Cd6S2Se3Te (P3m1)

The starting structure is that of CdSe (P6_3mc), with 1/6 of the Se replaced by Te and 1/3 of the Se replaced by S in one ordered arrangement.

Structure relaxed by LDA in our DFT code. Also run on that structure: the hybrid PBE0+D3(BJ) (our DFT code). Relaxed separately: the machine-learned potential PET-MAD-S 1.6 and r2SCAN+D4 (VASP).

Computing times, on virtual CPUs of a shared Intel Xeon (Granite Rapids) server
Method | k-points | One run
LDA (our DFT code) | 7×7×1 | 92 s on 1 CPU
r2SCAN+D4 (VASP) | 7×7×1 | not given
PBE0+D3(BJ) (our DFT code) | 4×4×1 | 3.9 min on 2 CPUs
PET-MAD-S 1.6 | n/a | under 1 s on 1 CPU
One run is the wall time to compute the 12-atom cell from scratch, at fixed geometry with those k-points, plus any analysis of its bands, orbitals and charges, which differs between methods.

Spin-orbit coupling is left out of the properties listed below, though the crystal holds Te. The formation energy's elemental references include the S8 molecule.

The crystal is trigonal (P3m1). Its primitive cell in extended XYZ format, in Å:
12
Lattice="4.2309 0 0 -2.1154 3.664 0 0 0 20.8119" pbc="T T T"
S 0 0 13.162
S 0 0 19.858
Se 2.115 1.221 2.358
Se 2.115 1.221 9.778
Se 2.115 1.221 16.477
Cd 0 0 3.235
Cd 2.115 1.221 7.197
Cd 0 0 10.667
Cd 2.115 1.221 13.866
Cd 0 0 17.357
Cd 2.115 1.221 20.551
Te 0 0 6.011

At 0 K, LDA finds no imaginary vibration at the zone centre.

Band gap (eV): LDA gives 0.00, PBE0+D3(BJ) gives 1.48, r2SCAN+D4 gives 0.40
Formation energy (eV/atom): LDA gives −0.540, PET-MAD-S 1.6 gives −0.735
Volume per atom (Å³): LDA gives 26.89, PET-MAD-S 1.6 gives 28.57, r2SCAN+D4 gives 28.38
Bulk modulus (GPa): LDA gives 58, PET-MAD-S 1.6 gives 49
Shear modulus (GPa): LDA gives 16, PET-MAD-S 1.6 gives 15
Debye temperature from elasticity (K): LDA gives 186, PET-MAD-S 1.6 gives 187
Highest TO phonon at Γ (cm⁻¹): LDA gives 289, PET-MAD-S 1.6 gives 283

It has no band gap in LDA. The force field Stillinger-Weber disagrees on the Debye temperature from elasticity, giving 258 K.